Relaxed structures: MoAl5

The amount of Fe in MoAl5 was varied, by putting it in place of one Al atom (next to 9 Al and 3 Mo) in cells of 36 and 12 atoms. In each cell the atoms and the lattice relaxed.

MoAl5 (R-3c), relaxed in PBEsol:
{"group": "R-3c", "cell": {"a": 4.914, "c": 26.136}, "sites": [["Al", "12c", 0, 0, 0.1692], ["Al", "18e", 0, 0.3457, 0.25], ["Mo", "6b", 0, 0, 0]]}

Fe substituting for Al (next to 9 Al and 3 Mo) in MoAl5 (R-3c), 3.33% Fe, spin-polarized, relaxed in PBEsol:
36
Lattice="0.0014 -8.4952 0.0011 -7.3528 -4.2463 0.0011 -2.4502 -1.4143 -8.672" pbc="T T T"
Al -7.353 -12.738 -8.603
Al -4.897 -8.493 -8.605
Fe -2.458 -4.252 -8.543
Al -8.178 -8.504 -6.573
Al -3.279 -5.653 -6.561
Al -3.254 -2.832 -6.576
Al -8.177 -11.284 -6.491
Al -5.721 -9.961 -6.516
Al -3.217 -8.48 -6.507
Al -5.759 -7.049 -6.514
Al -8.19 -5.692 -6.502
Al -5.677 -4.253 -6.502
Mo -4.9 -11.323 -4.353
Al -4.906 -8.499 -4.406
Mo -7.351 -7.076 -4.354
Al -7.343 -4.249 -4.39
Al -2.453 -4.24 -4.392
Al -7.343 -9.866 -4.258
Mo -2.449 -7.08 -4.346
Al -4.915 -5.668 -4.258
Al -2.444 -1.451 -4.259
Al -6.506 -11.336 -2.168
Al -4.114 -9.927 -2.169
Al -1.61 -8.443 -2.175
Al -4.051 -7.123 -2.175
Al -1.691 -5.668 -2.176
Al -4.088 -4.211 -2.169
Al -6.519 -8.375 -2.086
Al -6.643 -5.707 -2.087
Al -1.539 -2.905 -2.09
Al -7.353 -9.822 -0.068
Al -4.976 -5.708 -0.072
Al -2.375 -1.456 -0.078
Mo -7.347 -12.658 -0.007
Mo -4.83 -8.538 -0.008
Mo -2.523 -4.286 -0.009

Fe substituting for Al (next to 9 Al and 3 Mo) in MoAl5 (R-3c), 10% Fe, spin-polarized, relaxed in PBEsol:
12
Lattice="-2.4211 -4.1929 0 2.4213 -4.193 0.0002 -2.4209 1.3975 8.6667" pbc="T T T"
Fe 0.001 -2.796 0.118
Al -0.822 -6.988 2.113
Al -0.799 -4.18 2.113
Al -0.8 -1.411 2.113
Mo 0 -5.591 4.293
Al 0 -2.795 4.306
Al -2.421 -4.193 4.398
Al -1.529 -5.612 6.552
Al -1.637 -2.712 6.551
Al -1.675 -0.062 6.551
Al -2.421 -4.193 8.597
Mo 0 -2.795 8.632
